Relaxed structures: LaNi2Ge2

Superlattices of LaNi2Ge2 and LaCo2Ge2 were built with (001) interfaces. Each has n planes of Ni and then n of Co, and n was varied. Indices refer to the conventional cell of the ordered crystal (I4/mmm). Each stands free: its atoms and lattice relaxed, so the two kinds of layer share one in-plane lattice. The two pure crystals are given unstrained, in the same structure.

LaNi2Ge2 (I4/mmm), relaxed in vdW-DF-C09 (SIESTA):
{"group": "I4/mmm", "cell": {"a": 4.173, "c": 9.795}, "sites": [["Ge", "4e", 0, 0, 0.3667], ["La", "2a", 0, 0, 0], ["Ni", "4d", 0, 0.5, 0.25]]}

LaCoNiGe2 (P4/nmm), 1 + 1 superlattice, spin-polarized, relaxed in vdW-DF-C09 (SIESTA):
{"group": "P4/nmm", "origin": 2, "cell": {"a": 4.129, "c": 9.941}, "sites": [["Co", "2b", 0.25, 0.75, 0.5], ["Ge", "2c", 0.25, 0.25, 0.6148], ["Ge", "2c", 0.25, 0.25, 0.8841], ["La", "2c", 0.25, 0.25, 0.2509], ["Ni", "2a", 0.25, 0.75, 0]]}

LaCoNiGe2 (P4/mmm), 2 + 2 superlattice, spin-polarized, relaxed in vdW-DF-C09 (SIESTA):
{"group": "P4/mmm", "cell": {"a": 4.134, "c": 19.829}, "sites": [["Co", "4i", 0, 0.5, 0.3749], ["Ge", "2g", 0, 0, 0.0663], ["Ge", "2g", 0, 0, 0.4318], ["Ge", "2h", 0.5, 0.5, 0.1826], ["Ge", "2h", 0.5, 0.5, 0.3176], ["La", "1c", 0.5, 0.5, 0], ["La", "1d", 0.5, 0.5, 0.5], ["La", "2g", 0, 0, 0.25], ["Ni", "4i", 0, 0.5, 0.125]]}

LaCo2Ge2 (I4/mmm), relaxed in vdW-DF-C09 (SIESTA):
{"group": "I4/mmm", "cell": {"a": 4.037, "c": 10.268}, "sites": [["Co", "4d", 0, 0.5, 0.25], ["Ge", "4e", 0, 0, 0.3668], ["La", "2a", 0, 0, 0]]}
